Computed properties of K2RuO2Cl4 (I4/mmm)

K2RuO2Cl4 was derived from Cs2RuO2Cl4 (I4/mmm) by replacing Cs by K.

The geometry is from r2SCAN (our DFT code, 500 eV cutoff) under symmetry constraints. Single-point runs followed with G0W0@r2SCAN (VASP). Values from PBEsol (our DFT code) follow a separate relaxation.

Computing times, on virtual CPUs of a shared AMD EPYC server
Method | k-points | One run
r2SCAN (our DFT code) | 5×5×5 | 39 s on 1 CPU
PBEsol (our DFT code) | 5×5×5 | 32 s on 1 CPU
r2SCAN+D3(BJ) (our DFT code) | 5×5×5 | 20 s on 1 CPU
TASK (VASP) | 5×5×5 | not given
HSE06 (our DFT code) | 3×3×3 | 44 s on 1 CPU
DD-RSH-CAM (our DFT code) | 3×3×3 | 70 s on 1 CPU
G0W0@r2SCAN (VASP) | 2×2×2 | not given
evGW@r2SCAN (VASP) | 2×2×2 | not given
One run is the wall time to compute the 9-atom cell from scratch, at fixed geometry with those k-points, plus any analysis of its bands, orbitals and charges, which differs between methods. One run of DD-RSH-CAM (our DFT code) leaves out the run for its permittivity.

The G0W0@r2SCAN gap is rough, as its basis and k-mesh aren't fully converged.

data_K2RuO2Cl4
_symmetry_space_group_name_H-M 'I4/mmm'
_symmetry_Int_Tables_number 139
_cell_length_a 7.069
_cell_length_b 7.069
_cell_length_c 8.49
_cell_angle_alpha 90
_cell_angle_beta 90
_cell_angle_gamma 90
loop_
_atom_site_label
_atom_site_fract_x
_atom_site_fract_y
_atom_site_fract_z
O1 0 0 0.2016
Cl1 0.241 0.241 0
Ru1 0 0 0
K1 0 0.5 0.25

At 0 K, r2SCAN finds it unstable, with imaginary vibration at the zone centre (down to 132i cm⁻¹).

Property | Method and value
Band gap (eV) | r2SCAN gives 1.81, G0W0@r2SCAN gives 4.16, PBEsol gives 1.42
Formation energy (eV/atom) | r2SCAN gives −1.412, PBEsol gives −1.274
Volume per atom (Å³) | r2SCAN gives 23.57, PBEsol gives 23.20
Mean electronic permittivity | r2SCAN gives 3.05, PBEsol gives 3.25

In r2SCAN the gap is direct; the valence edge is mainly Cl p and Ru d; the conduction edge is mainly O p and Ru d. evGW@r2SCAN tends to overestimate gaps. The self-consistent evGW@r2SCAN in the program VASP gives a band gap of 5.09 eV. The machine-learned potential MACE-MPA-0 disagrees on the volume per atom, giving 27.98 Å³. Local-orbital LDA in the program SIESTA disagrees on the volume per atom, giving 20.38 Å³.